Relaxed structures: LiPd2Cu9

In LiPd2Cu9, every Cu atom was replaced by Ni or Au. Each began in the structure of LiPd2Cu9, and the atoms and the lattice relaxed within its symmetry.

LiPd2Cu9 (P-3m1), relaxed in r2SCAN (our DFT code):
{"group": "P-3m1", "cell": {"a": 5.161, "c": 6.334}, "sites": [["Cu", "3e", 0, 0.5, 0], ["Cu", "6i", 0.1658, 0.3317, 0.3316], ["Li", "1a", 0, 0, 0], ["Pd", "2d", "1/3", "2/3", 0.6707]]}

LiPd2Cu9 (P-3m1), relaxed in OFR2 (VASP):
{"group": "P-3m1", "cell": {"a": 5.137, "c": 6.308}, "sites": [["Cu", "3e", 0, 0.5, 0], ["Cu", "6i", 0.1659, 0.3317, 0.3316], ["Li", "1a", 0, 0, 0], ["Pd", "2d", "1/3", "2/3", 0.6707]]}

LiPd2Cu9 (P-3m1), relaxed in r2SCAN+rVV10 (our DFT code):
{"group": "P-3m1", "cell": {"a": 5.139, "c": 6.304}, "sites": [["Cu", "3e", 0, 0.5, 0], ["Cu", "6i", 0.1657, 0.3313, 0.3312], ["Li", "1a", 0, 0, 0], ["Pd", "2d", "1/3", "2/3", 0.6701]]}

LiPd2Ni9 (P-3m1), spin-polarized, relaxed in PBEsol (our DFT code):
{"group": "P-3m1", "cell": {"a": 5.019, "c": 6.16}, "sites": [["Li", "1a", 0, 0, 0], ["Ni", "3e", 0, 0.5, 0], ["Ni", "6i", 0.1655, 0.331, 0.33], ["Pd", "2d", "1/3", "2/3", 0.6706]]}

LiPd2Ni9 (P-3m1), spin-polarized, relaxed in r2SCAN+rVV10 (our DFT code):
{"group": "P-3m1", "cell": {"a": 5.028, "c": 6.19}, "sites": [["Li", "1a", 0, 0, 0], ["Ni", "3e", 0, 0.5, 0], ["Ni", "6i", 0.1654, 0.3308, 0.3298], ["Pd", "2d", "1/3", "2/3", 0.672]]}

LiPd2Au9 (P-3m1), relaxed in PBEsol (our DFT code):
{"group": "P-3m1", "cell": {"a": 5.669, "c": 6.996}, "sites": [["Au", "3e", 0, 0.5, 0], ["Au", "6i", 0.1663, 0.3325, 0.3323], ["Li", "1a", 0, 0, 0], ["Pd", "2d", "1/3", "2/3", 0.6719]]}

LiPd2Au9 (P-3m1), relaxed in OFR2 (VASP):
{"group": "P-3m1", "cell": {"a": 5.678, "c": 7.024}, "sites": [["Au", "3e", 0, 0.5, 0], ["Au", "6i", 0.1662, 0.3323, 0.3321], ["Li", "1a", 0, 0, 0], ["Pd", "2d", "1/3", "2/3", 0.6724]]}

LiPd2Au9 (P-3m1), relaxed in r2SCAN+rVV10 (our DFT code):
{"group": "P-3m1", "cell": {"a": 5.687, "c": 7.033}, "sites": [["Au", "3e", 0, 0.5, 0], ["Au", "6i", 0.1661, 0.3322, 0.3319], ["Li", "1a", 0, 0, 0], ["Pd", "2d", "1/3", "2/3", 0.6717]]}

LiPd2Au9 (P-3m1), relaxed in HSE06 (our DFT code):
{"group": "P-3m1", "cell": {"a": 5.721, "c": 7.097}, "sites": [["Au", "3e", 0, 0.5, 0], ["Au", "6i", 0.1663, 0.3326, 0.3325], ["Li", "1a", 0, 0, 0], ["Pd", "2d", "1/3", "2/3", 0.6722]]}

LiPd2Au9 (P-3m1), relaxed in HISS (our DFT code):
{"group": "P-3m1", "cell": {"a": 5.718, "c": 7.091}, "sites": [["Au", "3e", 0, 0.5, 0], ["Au", "6i", 0.1663, 0.3326, 0.3326], ["Li", "1a", 0, 0, 0], ["Pd", "2d", "1/3", "2/3", 0.6718]]}

LiPd2Ni9 (P-3m1), held on the lattice of LiPd2Cu9, spin-polarized, relaxed in r2SCAN (our DFT code):
{"group": "P-3m1", "cell": {"a": 5.161, "c": 6.334}, "sites": [["Li", "1a", 0, 0, 0], ["Ni", "3e", 0, 0.5, 0], ["Ni", "6i", 0.1665, 0.3329, 0.3318], ["Pd", "2d", "1/3", "2/3", 0.6743]]}

LiPd2Ni9 (P-3m1), held on the lattice of LiPd2Cu9, spin-polarized, relaxed in PBEsol (our DFT code):
{"group": "P-3m1", "cell": {"a": 5.137, "c": 6.303}, "sites": [["Li", "1a", 0, 0, 0], ["Ni", "3e", 0, 0.5, 0], ["Ni", "6i", "1/6", 0.3333, 0.3331], ["Pd", "2d", "1/3", "2/3", 0.6739]]}

LiPd2Ni9 (P-3m1), held on the lattice of LiPd2Cu9, spin-polarized, relaxed in r2SCAN+rVV10 (our DFT code):
{"group": "P-3m1", "cell": {"a": 5.139, "c": 6.304}, "sites": [["Li", "1a", 0, 0, 0], ["Ni", "3e", 0, 0.5, 0], ["Ni", "6i", 0.1663, 0.3326, 0.3315], ["Pd", "2d", "1/3", "2/3", 0.6738]]}
